Monoclinic PtPdNi2Si3Ge from first principles

PtPdNi2Si3Ge was modelled from PtPdNi2Si4 (Pm; itself made from NiSi by substitution) by replacing 25% of the Si by Ge in an ordered pattern.

We optimised the atoms and lattice with plane-wave PBEsol in VASP, keeping the symmetry. For comparison we relaxed it with the machine-learned potential PET-OMat-S.

Computing times, on virtual CPUs of a shared server
Method | k-points | One run
PBEsol (VASP) | 7×11×6 | 3.5 min on 2 CPUs
SCAN (VASP) | 7×11×6 | 6.6 min on 6 CPUs
PET-OMat-S | n/a | under 1 s on 1 CPU
One run is the wall time to compute the 8-atom cell from scratch, at fixed geometry with those k-points, plus any analysis of its bands, orbitals and charges, which differs between methods.

The density of states is a broadened average over interpolated bands, and can be 20% or more from the value at the Fermi level itself. The properties listed below are for a state with no moment on Ni.

The crystal is monoclinic (Pm). Its primitive cell in extended XYZ format, in Å:
8
Lattice="0 5.3964 -0.0048 3.4393 0 0 0 0.0001 -5.8512" pbc="T T T"
Ge 1.72 4.398 -3.556
Si 0 0.949 -2.548
Si 1.72 1.726 -5.266
Si 0 3.68 -0.346
Ni 0 2.677 -4.09
Ni 0 0.098 -4.736
Pd 1.72 2.666 -1.825
Pt 1.72 5.391 -1.056

Method | Formation energy (eV/atom) | Volume per atom (Å³) | Bulk modulus (GPa) | Density of states within 0.4 eV of E_F (states/eV per atom)
PBEsol | −0.589 | 13.57 | n/a | 0.27
PET-OMat-S | −0.490 | 14.02 | 152 | n/a

It has no band gap in PBEsol. Local-orbital BLYP in the program SIESTA disagrees on the volume per atom, giving 15.14 Å³.

At 0 K, PET-OMat-S finds no imaginary vibration in a supercell of 16 atoms.